Relaxed structures: KSbO3

Biaxial strain was applied to KSbO3 in the (100) plane. Positive strain is tensile. The atoms and the rest of the lattice relaxed, so that the only stress is the imposed one.

KSbO3 (Pnma), relaxed in PBEsol (VASP):
{"group": "Pnma", "cell": {"a": 5.626, "b": 7.966, "c": 5.639}, "sites": [["K", "4c", 0.0032, 0.75, 0.0003], ["O", "4c", 0.0001, 0.75, 0.5236], ["O", "8d", 0.2384, 0.0119, 0.7616], ["Sb", "4b", 0, 0, 0.5]]}

KSbO3 (Pnma), -2.4% biaxial strain in the (100) plane, relaxed in PBEsol (VASP):
{"group": "Pnma", "cell": {"a": 5.698, "b": 7.774, "c": 5.505}, "sites": [["K", "4c", 0.0002, 0.25, 0.9987], ["O", "4c", 0, 0.75, 0.5275], ["O", "8d", 0.2496, 0.5139, 0.2496], ["Sb", "4b", 0, 0, 0.5]]}

KSbO3 (Pnma), -1.2% biaxial strain in the (100) plane, relaxed in PBEsol (VASP):
{"group": "Pnma", "cell": {"a": 5.661, "b": 7.87, "c": 5.573}, "sites": [["K", "4c", 0.0009, 0.25, 0.9992], ["O", "4c", 0, 0.75, 0.5268], ["O", "8d", 0.2474, 0.5137, 0.2473], ["Sb", "4b", 0, 0, 0.5]]}

KSbO3 (Pnma), +1.2% biaxial strain in the (100) plane, relaxed in PBEsol (VASP):
{"group": "Pnma", "cell": {"a": 5.592, "b": 8.061, "c": 5.708}, "sites": [["K", "4c", 0.0035, 0.75, 0.9998], ["O", "4c", 0.0001, 0.75, 0.5219], ["O", "8d", 0.2349, 0.0109, 0.765], ["Sb", "4b", 0, 0, 0.5]]}

KSbO3 (Pnma), +2.4% biaxial strain in the (100) plane, relaxed in PBEsol (VASP):
{"group": "Pnma", "cell": {"a": 5.559, "b": 8.156, "c": 5.776}, "sites": [["K", "4c", 0.0033, 0.75, 0.9993], ["O", "4c", 0.0001, 0.75, 0.52], ["O", "8d", 0.2318, 0.0097, 0.7679], ["Sb", "4b", 0, 0, 0.5]]}

KSbO3 (Pnma), +2.4% biaxial strain in the (100) plane, other dimensions held, relaxed in PBEsol (VASP):
{"group": "Pnma", "cell": {"a": 5.626, "b": 8.156, "c": 5.776}, "sites": [["K", "4c", 0.0034, 0.75, 0.9996], ["O", "4c", 0, 0.75, 0.5211], ["O", "8d", 0.2345, 0.0104, 0.7655], ["Sb", "4b", 0, 0, 0.5]]}
